Computed properties of Ru4NiPt3P4 (P-43m)

This crystal was modelled from RuPdP (F-43m) by replacing 25% of the Pd by Ni in an ordered pattern, then replacing Pd by Pt.

Our DFT code relaxed the cell in r2SCAN, with our DFT code's soft PAW datasets, plane waves to 500 eV, Gaussian smearing of 0.1 eV. A copy was also relaxed with the hybrid HSE06 (our DFT code) and PBEsol (our DFT code).

Computing times, on virtual CPUs of a shared AMD EPYC server
Method | k-points | One run
r2SCAN (our DFT code) | 5×5×5 | 33 s on 1 CPU
r2SCAN (VASP) | 5×5×5 | not given
PBEsol (our DFT code) | 5×5×5 | 20 s on 1 CPU
r2SCAN+rVV10 (VASP) | 5×5×5 | not given
HSE06 (our DFT code) | 5×5×5 | 63 s on 4 CPUs
HSEsol (our DFT code) | 5×5×5 | 52 s on 4 CPUs
PBEsol+DMFT (w2dynamics) | 8×8×8 | not given
One run is the wall time to compute the 12-atom cell from scratch, at fixed geometry with those k-points, plus any analysis of its bands, orbitals and charges, which differs between methods. DMFT's k-points and times are for primitive cells, which can have fewer atoms, and one run covers its bands and all the iterations of its loop.

The properties listed below are for a state with no moment on Ni. The formation energy's elemental references include orthorhombic P. HSE06 tends to make a metal's bands too wide and its moments too large, so a GGA is often nearer to measurement. The density of states is a broadened average over interpolated bands, and can be 20% or more from the value at the Fermi level itself.

The crystal is cubic (P-43m). Its primitive cell in POSCAR format:
Ru4NiPt3P4
1.0
5.5238 0 0
0 -5.5238 0
0 0 -5.5238
P Ru Ni Pt
4 4 1 3
Direct
0.744 0.256 0.256
0.744 0.744 0.744
0.256 0.256 0.744
0.256 0.744 0.256
0 0 0
0 0.5 0.5
0.5 0 0.5
0.5 0.5 0
0.5 0.5 0.5
0.5 0 0
0 0.5 0
0 0 0.5

Property | r2SCAN | HSE06 | PBEsol
Formation energy (eV/atom) | −0.529 | −0.626 | −0.514
Volume per atom (Å³) | 14.04 | 13.82 | 13.88
Bulk modulus (GPa) | n/a | 264 | 256
Density of states within 0.4 eV of E_F (states/eV per atom) | 0.49 | 0.36 | 0.51
Shear modulus (GPa) | n/a | 110 | 100

It has no band gap in r2SCAN. It has none in HSE06 or HSEsol either. With 7×7×7 k-points in place of 5×5×5, r2SCAN gives a density of states within 0.4 eV of E_F of 0.40 states/eV per atom. The machine-learned potential SevenNet-0 disagrees on the shear modulus, giving 48 GPa. Dynamical mean-field theory (PBEsol+DMFT in w2dynamics; U = 8.5 eV and J = 0.93 eV on Ni d; U = 4.7 eV and J = 0.62 eV on Ru d; a static U of 2 eV on P p) describes the paramagnet at 600 K. Such results depend on U and J, and some true Mott insulators stay metals. The paramagnet is a Fermi liquid. It has a mass enhancement of 1.1 and no large unscreened d moment.

At 0 K, r2SCAN finds no imaginary vibration at the zone centre.